Tetragonal CdZnF4 from first principles

CdZnF4 was modelled from CaZnF4 (I41/a) by replacing Ca by Cd.

Method
VASP relaxed the cell in PBE, with PBE PAW potentials (F, Zn, Cd), a 520 eV cutoff, Gaussian smearing of 0.02 eV. That geometry also served for the hybrid HSE06@PBE (GPAW). A copy was also relaxed with the machine-learned potential PET-OMat-S.

Computing times, on virtual CPUs of a shared server
Method | k-points | One run
PBE (VASP) | 7×7×7 | not given
HSE06@PBE (GPAW) | 4×4×4 | 9.2 min on 6 CPUs
PET-OMat-S | n/a | under 1 s on 1 CPU
One run is the wall time to compute the 12-atom cell from scratch, at fixed geometry with those k-points, plus any analysis of its bands, orbitals and charges, which differs between methods.

Structure
The crystal is tetragonal (I41/a). Its primitive cell in POSCAR format:
CdZnF4
1.0
2.6626 -2.6626 -5.5808
-2.6626 2.6626 -5.5808
2.6626 2.6626 5.5808
F Cd Zn
8 2 2
Direct
0.5983 0.0229 0.9439
0.4045 0.8483 0.0754
0.7729 0.329 0.9246
0.079 0.6545 0.0561
0.671 0.5955 0.4439
0.9771 0.921 0.5754
0.3455 0.4017 0.4246
0.1517 0.2271 0.5561
0.75 0.25 0.5
0 0 0
0.25 0.75 0.5
0.5 0.5 0

Zn has 4 F at 1.96 Å; Cd has 8 F at 2.33 to 2.42 Å.

Properties
Property | Method and value
Band gap (eV) | PBE gives 3.30, HSE06@PBE gives 5.62
Formation energy (eV/atom) | PBE gives −2.220
Volume per atom (Å³) | PBE gives 13.19, PET-OMat-S gives 13.19
Bulk modulus (GPa) | PET-OMat-S gives 74
Harmonic-mean electron mass (m_e) | PBE gives 0.401

In PBE the gap is indirect; the valence edge is mainly F p and Zn d; the conduction edge is mainly Cd s, Zn s and F s.

Stability
At 0 K, PET-OMat-S finds no imaginary vibration at the zone centre.